Computed properties of V2Cu2AlIn (P4mm)

V2Cu2AlIn was built from VCuAl (P4/nmm) by making a 1 + 1 superlattice of Al and In (001) planes.

VASP relaxed the cell in r2SCAN, with PBE PAW potentials (Al, V_sv, Cu, In_d), a 500 eV cutoff, Gaussian smearing of 0.1 eV. That geometry also served for optB86b-vdW (VASP). A copy was also relaxed with PBEsol (GPAW) and the machine-learned potential PET-OMat-S.

Computing times, on virtual CPUs of a shared Intel Xeon server
Method | k-points | One run
r2SCAN (VASP) | 12×12×4 | not given
r2SCAN (GPAW) | 12×12×4 | 2.7 min on 8 CPUs
PBEsol (GPAW) | 12×12×4 | 2.4 min on 2 CPUs
optB86b-vdW (VASP) | 12×12×4 | not given
OFR2 (VASP) | 12×12×4 | not given
rSCAN (VASP) | 12×12×4 | not given
PET-OMat-S | n/a | under 1 s on 1 CPU
One run is the wall time to compute the 6-atom cell from scratch, at fixed geometry with those k-points, plus any analysis of its bands, orbitals and charges, which differs between methods.

The density of states is a broadened average over interpolated bands, and can be 20% or more from the value at the Fermi level itself. The k-mesh alone can make changes of about 3% in the density of states, so its trend here is hardly resolved.

data_V2Cu2AlIn
_symmetry_space_group_name_H-M 'P4mm'
_symmetry_Int_Tables_number 99
_cell_length_a 3.123
_cell_length_b 3.123
_cell_length_c 8.795
_cell_angle_alpha 90
_cell_angle_beta 90
_cell_angle_gamma 90
loop_
_atom_site_label
_atom_site_fract_x
_atom_site_fract_y
_atom_site_fract_z
In1 0.5 0.5 0.7414
Al1 0 0 0.2604
V1 0.5 0.5 0.0776
V2 0 0 0.9544
Cu1 0.5 0.5 0.4079
Cu2 0 0 0.5583

Property | r2SCAN | PBEsol | PET-OMat-S | optB86b-vdW
Formation energy (eV/atom) | −0.097 | −0.088 | −0.064 | n/a
Volume per atom (Å³) | 14.30 | 14.12 | 14.62 | n/a
Bulk modulus (GPa) | n/a | n/a | 126 | n/a
Density of states within 0.4 eV of E_F (states/eV per atom) | 0.53 | 0.59 | n/a | 0.60

It has no band gap in r2SCAN, and the states at the Fermi level are mainly V d.

At 0 K, PET-OMat-S finds a vibration that is very soft or unstable.